Computed properties of ZrMoGeSi3 (Amm2)

This crystal was built from WMoGeSi3 (Amm2; itself made from WSi2 by substitution) by replacing W by Zr.

How was it computed?
The geometry is from PBEsol (VASP, 500 eV cutoff) under symmetry constraints. Values from the machine-learned potential PET-MAD-S 1.6 follow a separate relaxation.

Computing times, on virtual CPUs of a shared server
Method | k-points | One run
PBEsol (VASP) | 8×9×9 | not given
SCAN (GPAW) | 8×9×9 | 5.1 min on 6 CPUs
PET-MAD-S 1.6 | n/a | under 1 s on 1 CPU
One run is the wall time to compute the 6-atom cell from scratch, at fixed geometry with those k-points, plus any analysis of its bands, orbitals and charges, which differs between methods.

The density of states is a broadened average over interpolated bands, and can be 20% or more from the value at the Fermi level itself.

Where are the atoms?
{"space_group": "Amm2 (No. 38)", "abc_angstrom": [4.646, 4.692, 8.294], "angles": [90, 90, 90], "sites": [["Si", "2a", 0, 0, 0.3288], ["Si", "2b", 0.5, 0, 0.1674], ["Si", "2b", 0.5, 0, 0.835], ["Ge", "2a", 0, 0, 0.67], ["Mo", "2a", 0, 0, 0.0002], ["Zr", "2b", 0.5, 0, 0.4985]]}

What does the calculation predict?
Method | Formation energy (eV/atom) | Volume per atom (Å³) | Bulk modulus (GPa) | Density of states at E_F (states/eV per atom)
PBEsol | −0.421 | 15.07 | n/a | 0.40
PET-MAD-S 1.6 | −0.258 | 15.09 | 144 | n/a

It has no band gap in PBEsol, and the states at the Fermi level are mainly Zr d and Mo d. Local-orbital vdW-DF in the program SIESTA disagrees on the formation energy, giving −0.115 eV/atom.

What is known of its stability?
At 0 K, PET-MAD-S 1.6 finds no imaginary vibration in a supercell of 48 atoms.